Relaxed structures: Co4CuAg

In Co4CuAg, every Cu atom was replaced by Pd or Ir. Each began in the structure of Co4CuAg, and the atoms and the lattice relaxed within its symmetry.

Co4CuAg (P4/mmm), spin-polarized, relaxed in r2SCAN (VASP):
{"group": "P4/mmm", "cell": {"a": 2.6, "c": 10.746}, "sites": [["Ag", "1b", 0, 0, 0.5], ["Co", "2g", 0, 0, 0.1615], ["Co", "2h", 0.5, 0.5, 0.3053], ["Cu", "1c", 0.5, 0.5, 0]]}

Co4CuAg (P4/mmm), spin-polarized, relaxed in PBEsol (VASP):
{"group": "P4/mmm", "cell": {"a": 2.599, "c": 10.348}, "sites": [["Ag", "1b", 0, 0, 0.5], ["Co", "2g", 0, 0, 0.164], ["Co", "2h", 0.5, 0.5, 0.3048], ["Cu", "1c", 0.5, 0.5, 0]]}

Co4CuAg (P4/mmm), spin-polarized, relaxed in mBEEF (VASP):
{"group": "P4/mmm", "cell": {"a": 2.586, "c": 10.987}, "sites": [["Ag", "1b", 0, 0, 0.5], ["Co", "2g", 0, 0, 0.1591], ["Co", "2h", 0.5, 0.5, 0.3095], ["Cu", "1c", 0.5, 0.5, 0]]}

Co4AgPd (P4/mmm), spin-polarized, relaxed in PBEsol (VASP):
{"group": "P4/mmm", "cell": {"a": 2.631, "c": 10.591}, "sites": [["Ag", "1b", 0, 0, 0.5], ["Co", "2g", 0, 0, 0.1758], ["Co", "2h", 0.5, 0.5, 0.3127], ["Pd", "1c", 0.5, 0.5, 0]]}

Co4AgPd (P4/mmm), spin-polarized, relaxed in mBEEF (VASP):
{"group": "P4/mmm", "cell": {"a": 2.629, "c": 11.134}, "sites": [["Ag", "1b", 0, 0, 0.5], ["Co", "2g", 0, 0, 0.1688], ["Co", "2h", 0.5, 0.5, 0.316], ["Pd", "1c", 0.5, 0.5, 0]]}

Co4AgIr (P4/mmm), spin-polarized, relaxed in PBEsol (VASP):
{"group": "P4/mmm", "cell": {"a": 2.606, "c": 10.695}, "sites": [["Ag", "1b", 0, 0, 0.5], ["Co", "2g", 0, 0, 0.1699], ["Co", "2h", 0.5, 0.5, 0.3128], ["Ir", "1c", 0.5, 0.5, 0]]}

Co4AgIr (P4/mmm), spin-polarized, relaxed in mBEEF (VASP):
{"group": "P4/mmm", "cell": {"a": 2.629, "c": 11.043}, "sites": [["Ag", "1b", 0, 0, 0.5], ["Co", "2g", 0, 0, 0.1624], ["Co", "2h", 0.5, 0.5, 0.3153], ["Ir", "1c", 0.5, 0.5, 0]]}
